Relaxed structures: ZnGeP2

In ZnGeP2, one Ge atom in 8 was replaced by Cd, Pt or Au. All runs used one cell of 32 atoms, in which the atoms and the lattice relaxed.

ZnGeP2 (I-42d), relaxed in r2SCAN+D3(BJ):
{"group": "I-42d", "cell": {"a": 5.423, "c": 10.664}, "sites": [["Ge", "4b", 0, 0, 0.5], ["P", "8d", 0.246, 0.25, 0.625], ["Zn", "4a", 0, 0, 0]]}

Cd substituting for Ge in ZnGeP2 (I-42d), 1 in 8, relaxed in r2SCAN:
{"group": "I-4", "cell": {"a": 7.687, "c": 21.826}, "sites": [["Cd", "2b", 0, 0, 0.5], ["Ge", "2a", 0, 0, 0], ["Ge", "2c", 0, 0.5, 0.25], ["Ge", "2d", 0, 0.5, 0.75], ["Ge", "8g", 0.2419, 0.2495, 0.8738], ["P", "8g", 0.0005, 0.2448, 0.8085], ["P", "8g", 0.0007, 0.7372, 0.5686], ["P", "8g", 0.0025, 0.7528, 0.0626], ["P", "8g", 0.0035, 0.2552, 0.3141], ["Zn", "4e", 0, 0, 0.2554], ["Zn", "4f", 0, 0.5, 0.0001], ["Zn", "8g", 0.2451, 0.753, 0.8732]]}

Cd substituting for Ge in ZnGeP2 (I-42d), 1 in 8, relaxed in PBEsol:
{"group": "I-4", "cell": {"a": 7.654, "c": 21.746}, "sites": [["Cd", "2b", 0, 0, 0.5], ["Ge", "2a", 0, 0, 0], ["Ge", "2c", 0, 0.5, 0.25], ["Ge", "2d", 0, 0.5, 0.75], ["Ge", "8g", 0.2422, 0.25, 0.8741], ["P", "8g", 0.0003, 0.7565, 0.8086], ["P", "8g", 0.0011, 0.2626, 0.568], ["P", "8g", 0.0015, 0.7516, 0.0625], ["P", "8g", 0.002, 0.2542, 0.3143], ["Zn", "4e", 0, 0, 0.2555], ["Zn", "4f", 0, 0.5, 0.0001], ["Zn", "8g", 0.2446, 0.7534, 0.8733]]}

Cd substituting for Ge in ZnGeP2 (I-42d), 1 in 8, relaxed in r2SCAN+D3(BJ):
{"group": "I-4", "cell": {"a": 7.646, "c": 21.721}, "sites": [["Cd", "2b", 0, 0, 0.5], ["Ge", "2a", 0, 0, 0], ["Ge", "2c", 0, 0.5, 0.25], ["Ge", "2d", 0, 0.5, 0.75], ["Ge", "8g", 0.2418, 0.2494, 0.8739], ["P", "8g", 0.0003, 0.737, 0.5686], ["P", "8g", 0.0003, 0.2444, 0.8085], ["P", "8g", 0.0023, 0.7526, 0.0626], ["P", "8g", 0.0033, 0.2552, 0.3142], ["Zn", "4e", 0, 0, 0.2555], ["Zn", "4f", 0, 0.5, 0.0002], ["Zn", "8g", 0.245, 0.7533, 0.8732]]}

Pt substituting for Ge in ZnGeP2 (I-42d), 1 in 8, relaxed in r2SCAN:
{"group": "I-4", "cell": {"a": 7.728, "c": 21.237}, "sites": [["Ge", "2a", 0, 0, 0], ["Ge", "2c", 0, 0.5, 0.25], ["Ge", "2d", 0, 0.5, 0.75], ["Ge", "8g", 0.2467, 0.7468, 0.6235], ["P", "8g", 0.0003, 0.7518, 0.5595], ["P", "8g", 0.0004, 0.252, 0.8123], ["P", "8g", 0.0022, 0.7527, 0.0625], ["P", "8g", 0.0043, 0.2518, 0.3134], ["Pt", "2b", 0, 0, 0.5], ["Zn", "4e", 0, 0, 0.2507], ["Zn", "4f", 0, 0.5, 0.0005], ["Zn", "8g", 0.2491, 0.2492, 0.6244]]}

Pt substituting for Ge in ZnGeP2 (I-42d), 1 in 8, relaxed in PBEsol:
{"group": "I-4", "cell": {"a": 7.698, "c": 21.172}, "sites": [["Ge", "2a", 0, 0, 0], ["Ge", "2c", 0, 0.5, 0.25], ["Ge", "2d", 0, 0.5, 0.75], ["Ge", "8g", 0.2459, 0.7468, 0.6233], ["P", "8g", 0.0006, 0.7494, 0.8123], ["P", "8g", 0.0012, 0.7513, 0.0625], ["P", "8g", 0.0019, 0.2481, 0.5594], ["P", "8g", 0.0031, 0.2506, 0.3135], ["Pt", "2b", 0, 0, 0.5], ["Zn", "4e", 0, 0, 0.2508], ["Zn", "4f", 0, 0.5, 0.0003], ["Zn", "8g", 0.2494, 0.2495, 0.6246]]}

Pt substituting for Ge in ZnGeP2 (I-42d), 1 in 8, relaxed in r2SCAN+D3(BJ):
{"group": "I-4", "cell": {"a": 7.691, "c": 21.122}, "sites": [["Ge", "2a", 0, 0, 0], ["Ge", "2c", 0, 0.5, 0.25], ["Ge", "2d", 0, 0.5, 0.75], ["Ge", "8g", 0.2466, 0.7466, 0.6235], ["P", "8g", 0.0001, 0.2488, 0.5596], ["P", "8g", 0.0001, 0.2517, 0.8123], ["P", "8g", 0.0019, 0.7525, 0.0626], ["P", "8g", 0.0042, 0.2516, 0.3134], ["Pt", "2b", 0, 0, 0.5], ["Zn", "4e", 0, 0, 0.2507], ["Zn", "4f", 0, 0.5, 0.0007], ["Zn", "8g", 0.249, 0.2492, 0.6245]]}

Au substituting for Ge in ZnGeP2 (I-42d), 1 in 8, relaxed in r2SCAN:
{"group": "I-4", "cell": {"a": 7.721, "c": 21.415}, "sites": [["Au", "2b", 0, 0, 0.5], ["Ge", "2a", 0, 0, 0], ["Ge", "2c", 0, 0.5, 0.25], ["Ge", "2d", 0, 0.5, 0.75], ["Ge", "8g", 0.2448, 0.2522, 0.8758], ["P", "8g", 0.0003, 0.7445, 0.5628], ["P", "8g", 0.0004, 0.2493, 0.811], ["P", "8g", 0.0021, 0.7528, 0.0625], ["P", "8g", 0.0045, 0.2531, 0.3138], ["Zn", "4e", 0, 0, 0.2525], ["Zn", "4f", 0, 0.5, 0.0003], ["Zn", "8g", 0.2491, 0.7505, 0.8748]]}

Au substituting for Ge in ZnGeP2 (I-42d), 1 in 8, relaxed in PBEsol:
{"group": "I-4", "cell": {"a": 7.684, "c": 21.382}, "sites": [["Au", "2b", 0, 0, 0.5], ["Ge", "2a", 0, 0, 0], ["Ge", "2c", 0, 0.5, 0.25], ["Ge", "2d", 0, 0.5, 0.75], ["Ge", "8g", 0.2451, 0.2529, 0.8759], ["P", "8g", 0.0004, 0.7523, 0.8109], ["P", "8g", 0.0012, 0.7512, 0.0624], ["P", "8g", 0.0018, 0.2544, 0.5628], ["P", "8g", 0.0029, 0.2521, 0.3139], ["Zn", "4e", 0, 0, 0.2527], ["Zn", "4f", 0, 0.5, 0.5001], ["Zn", "8g", 0.2484, 0.7512, 0.8747]]}

Au substituting for Ge in ZnGeP2 (I-42d), 1 in 8, relaxed in r2SCAN+D3(BJ):
{"group": "I-4", "cell": {"a": 7.68, "c": 21.314}, "sites": [["Au", "2b", 0, 0, 0.5], ["Ge", "2a", 0, 0, 0], ["Ge", "2c", 0, 0.5, 0.25], ["Ge", "2d", 0, 0.5, 0.75], ["Ge", "8g", 0.2447, 0.2523, 0.8758], ["P", "8g", 0.0001, 0.2556, 0.5629], ["P", "8g", 0.0002, 0.2489, 0.8109], ["P", "8g", 0.0019, 0.7526, 0.0625], ["P", "8g", 0.0043, 0.253, 0.3138], ["Zn", "4e", 0, 0, 0.2526], ["Zn", "4f", 0, 0.5, 0.0005], ["Zn", "8g", 0.249, 0.7507, 0.8747]]}
